Computed properties of InAgO (C2/m)

InAgO was modelled from InCuO (C2/m; itself made from Cu2O by substitution) by replacing Cu by Ag.

Method
We optimised the atoms and lattice with plane-wave PBEsol in Quantum ESPRESSO, keeping the symmetry.

Computing times, on virtual CPUs of a shared server
Method | k-points | One run
PBEsol (Quantum ESPRESSO) | 6×6×4 | 3 min on 16 CPUs
One run is the wall time to compute the 12-atom cell from scratch, at fixed geometry with those k-points, plus any analysis of its bands, orbitals and charges, which differs between methods.

An atom moved by 1.3 Å as the cell relaxed, so its bonds may not be those that it was built with. The cell's proportions changed by 44% as it relaxed. A machine-learned potential finds that this structure, once disturbed, distorts and gains at least 61 meV per atom. The density of states is a broadened average over interpolated bands, and can be 20% or more from the value at the Fermi level itself.

Structure
{"space_group": "C2/m (No. 12)", "abc_angstrom": [5.962, 7.623, 9.488], "angles": [90, 92.7, 90], "sites": [["O", "4i", 0.2421, 0, 0.0911], ["O", "4i", 0.2366, 0, 0.3823], ["Ag", "4e", 0.25, 0.25, 0], ["Ag", "4i", 0.5484, 0, 0.2631], ["In", "4i", 0.0254, 0, 0.7747], ["In", "4f", 0.25, 0.25, 0.5]]}

Properties
Method | Formation energy (eV/atom) | Volume per atom (Å³) | Density of states within 0.4 eV of E_F (states/eV per atom)
PBEsol | −0.413 | 17.94 | 0.12

It has no band gap in PBEsol. Local-orbital PBE in the program SIESTA disagrees on the volume per atom, giving 19.65 Å³. The machine-learned potential SevenNet-l3i5 has no result, as it relaxes the crystal to another structure.